Relaxed structures: YScCSe

Films of YScCSe with (11-20) faces were cut to different thicknesses. Each has the bulk's composition, and bare surfaces. The in-plane lattice was held at the bulk's, and all atoms relaxed.

The (11-20) surface of YScCSe (P63mc), 3.6 Å film, relaxed in r2SCAN:
16
Lattice="12.7726 0 0 0 6.3077 0 0 0 14.7985" pbc="T T F"
Se 8.339 0.649 6.134
Se 1.953 5.659 6.134
Y 0.137 1.592 6.63
Y 6.523 4.715 6.63
Sc 3.751 1.211 6.984
Sc 10.138 5.097 6.984
C 5.091 2.93 7.098
C 11.477 3.378 7.098
C 11.477 0.224 7.701
C 5.091 6.084 7.701
Sc 10.138 1.943 7.814
Sc 3.751 4.365 7.814
Y 6.523 1.561 8.168
Y 0.137 4.746 8.168
Se 1.953 2.505 8.665
Se 8.339 3.803 8.665

The (11-20) surface of YScCSe (P63mc), 3.6 Å film, relaxed in PBEsol:
16
Lattice="12.6687 0 0 0 6.2302 0 0 0 14.7985" pbc="T T F"
Se 8.266 0.669 6.167
Se 1.932 5.561 6.167
Y 0.137 1.573 6.609
Y 6.471 4.657 6.609
Sc 3.721 1.207 6.946
Sc 10.056 5.023 6.946
C 5.053 2.905 7.121
C 11.387 3.326 7.121
C 11.387 0.211 7.677
C 5.053 6.02 7.677
Sc 10.056 1.908 7.853
Sc 3.721 4.323 7.853
Y 6.471 1.542 8.189
Y 0.137 4.688 8.189
Se 1.932 2.446 8.632
Se 8.266 3.784 8.632

The (11-20) surface of YScCSe (P63mc), 5.4 Å film, relaxed in r2SCAN:
24
Lattice="12.7726 0 0 0 6.3077 0 0 0 16.5971" pbc="T T F"
Se 8.396 0.545 6.003
Se 2.01 5.763 6.003
Y 12.66 1.386 6.461
Y 6.274 4.922 6.461
Sc 3.888 1.199 6.726
Sc 10.275 5.109 6.726
C 5.068 2.979 6.796
C 11.454 3.328 6.796
C 11.474 0.141 8.299
Y 6.548 1.848 8.299
Sc 10.294 2.229 8.299
Se 1.93 2.26 8.299
Se 8.317 4.048 8.299
Sc 3.908 4.079 8.299
Y 0.162 4.46 8.299
C 5.088 6.167 8.299
C 5.068 2.979 9.801
C 11.454 3.328 9.801
Sc 3.888 1.199 9.872
Sc 10.275 5.109 9.872
Y 12.66 1.386 10.136
Y 6.274 4.922 10.136
Se 8.396 0.545 10.595
Se 2.01 5.763 10.595

The (11-20) surface of YScCSe (P63mc), 5.4 Å film, relaxed in PBEsol:
24
Lattice="12.6687 0 0 0 6.2302 0 0 0 16.5971" pbc="T T F"
Se 8.358 0.598 6.096
Se 2.024 5.632 6.096
Y 12.552 1.318 6.488
Y 6.217 4.912 6.488
Sc 3.857 1.199 6.736
Sc 10.191 5.032 6.736
C 5.022 2.978 6.811
C 11.356 3.252 6.811
C 11.384 0.11 8.299
Y 6.492 1.87 8.299
Se 1.912 2.197 8.299
Sc 10.174 2.16 8.299
Se 8.246 4.033 8.299
Sc 3.839 4.07 8.299
Y 0.157 4.361 8.299
C 5.05 6.12 8.299
C 5.022 2.978 9.786
C 11.356 3.252 9.786
Sc 3.857 1.199 9.861
Sc 10.191 5.032 9.861
Y 12.552 1.318 10.109
Y 6.217 4.912 10.109
Se 8.358 0.598 10.501
Se 2.024 5.632 10.501

The (11-20) surface of YScCSe (P63mc), 7.2 Å film, relaxed in r2SCAN:
32
Lattice="12.7726 0 0 0 6.3077 0 0 0 18.3956" pbc="T T F"
Se 8.398 0.681 6.084
Se 2.012 5.627 6.084
Y 12.703 1.339 6.482
Y 6.317 4.969 6.482
Sc 3.851 1.179 6.778
Sc 10.238 5.129 6.778
C 5.028 3.054 6.919
C 11.414 3.254 6.919
C 11.476 0.108 8.068
C 5.09 6.199 8.068
Y 6.507 1.862 8.18
Sc 10.242 2.071 8.211
Se 1.977 2.282 8.228
Se 8.363 4.026 8.228
Sc 3.856 4.237 8.211
Y 0.12 4.446 8.18
Se 8.363 0.872 10.168
Sc 3.856 1.083 10.185
Y 0.12 1.292 10.216
Y 6.507 5.016 10.216
Sc 10.242 5.225 10.185
Se 1.977 5.435 10.168
C 5.09 3.046 10.328
C 11.476 3.262 10.328
C 11.414 0.1 11.477
C 5.028 6.208 11.477
Sc 10.238 1.975 11.618
Sc 3.851 4.333 11.618
Y 6.317 1.815 11.913
Y 12.703 4.492 11.913
Se 2.012 2.473 12.311
Se 8.398 3.835 12.311

The (11-20) surface of YScCSe (P63mc), 7.2 Å film, relaxed in PBEsol:
32
Lattice="12.6687 0 0 0 6.2302 0 0 0 18.3956" pbc="T T F"
Se 8.341 0.708 6.173
Se 2.007 5.522 6.173
Y 12.599 1.298 6.517
Y 6.265 4.933 6.517
Sc 3.826 1.167 6.792
Sc 10.161 5.063 6.792
C 4.985 3.031 6.942
C 11.32 3.199 6.942
C 11.383 0.094 8.107
C 5.048 6.136 8.107
Y 6.449 1.867 8.219
Sc 10.145 2.037 8.241
Se 1.964 2.239 8.229
Se 8.298 3.991 8.229
Sc 3.81 4.193 8.241
Y 0.115 4.364 8.219
Se 8.298 0.876 10.167
Sc 3.81 1.078 10.155
Y 0.115 1.249 10.177
Y 6.449 4.982 10.177
Sc 10.145 5.152 10.155
Se 1.964 5.354 10.167
C 5.048 3.021 10.289
C 11.383 3.209 10.289
C 11.32 0.084 11.454
C 4.985 6.147 11.454
Sc 10.161 1.948 11.604
Sc 3.826 4.282 11.604
Y 6.265 1.817 11.879
Y 12.599 4.413 11.879
Se 2.007 2.407 12.222
Se 8.341 3.823 12.222

The (11-20) surface of YScCSe (P63mc), 9.0 Å film, relaxed in r2SCAN:
40
Lattice="12.7726 0 0 0 6.3077 0 0 0 20.1942" pbc="T T F"
Se 8.348 0.577 5.935
Se 1.962 5.731 5.935
Y 12.629 1.346 6.443
Y 6.243 4.962 6.443
Sc 3.827 1.173 6.757
Sc 10.213 5.135 6.757
C 5.009 3.016 6.852
C 11.395 3.292 6.852
C 11.476 0.102 8.213
Y 6.534 1.893 8.153
Se 1.948 2.219 8.223
Se 8.335 4.088 8.223
Y 0.148 4.415 8.153
C 5.089 6.206 8.213
Sc 10.291 2.229 8.351
Sc 3.905 4.079 8.351
Se 8.479 0.913 10.097
Sc 3.989 1.043 10.097
Y 0.012 1.193 10.097
C 5.079 3.04 10.097
C 11.466 3.268 10.097
Y 6.398 5.114 10.097
Sc 10.375 5.265 10.097
Se 2.092 5.395 10.097
Sc 10.291 2.229 11.843
Sc 3.905 4.079 11.843
C 11.476 0.102 11.981
Y 6.534 1.893 12.041
Se 1.948 2.219 11.971
Se 8.335 4.088 11.971
Y 0.148 4.415 12.041
C 5.089 6.206 11.981
C 5.009 3.016 13.342
C 11.395 3.292 13.342
Sc 3.827 1.173 13.437
Sc 10.213 5.135 13.437
Y 12.629 1.346 13.751
Y 6.243 4.962 13.751
Se 8.348 0.577 14.259
Se 1.962 5.731 14.259

The (11-20) surface of YScCSe (P63mc), 9.0 Å film, relaxed in PBEsol:
40
Lattice="12.6687 0 0 0 6.2302 0 0 0 20.1942" pbc="T T F"
Se 8.314 0.638 6.069
Se 1.98 5.593 6.069
Y 12.545 1.289 6.497
Y 6.211 4.941 6.497
Sc 3.807 1.166 6.781
Sc 10.141 5.065 6.781
C 4.97 3.009 6.88
C 11.304 3.221 6.88
C 11.379 0.078 8.233
Y 6.466 1.912 8.212
Y 0.132 4.319 8.212
C 5.044 6.153 8.233
Se 1.941 2.171 8.255
Sc 10.177 2.162 8.348
Sc 3.843 4.068 8.348
Se 8.276 4.059 8.255
Se 8.404 0.903 10.097
Sc 3.927 1.049 10.097
Y 12.665 1.151 10.097
C 5.035 3.022 10.097
C 11.37 3.208 10.097
Y 6.331 5.079 10.097
Sc 10.261 5.181 10.097
Se 2.07 5.327 10.097
Sc 10.177 2.162 11.846
Sc 3.843 4.068 11.846
Se 1.941 2.171 11.939
Se 8.276 4.059 11.939
C 11.379 0.078 11.961
Y 6.466 1.912 11.982
Y 0.132 4.319 11.982
C 5.044 6.153 11.961
C 4.97 3.009 13.314
C 11.304 3.221 13.314
Sc 3.807 1.166 13.413
Sc 10.141 5.065 13.413
Y 12.545 1.289 13.697
Y 6.211 4.941 13.697
Se 8.314 0.638 14.126
Se 1.98 5.593 14.126
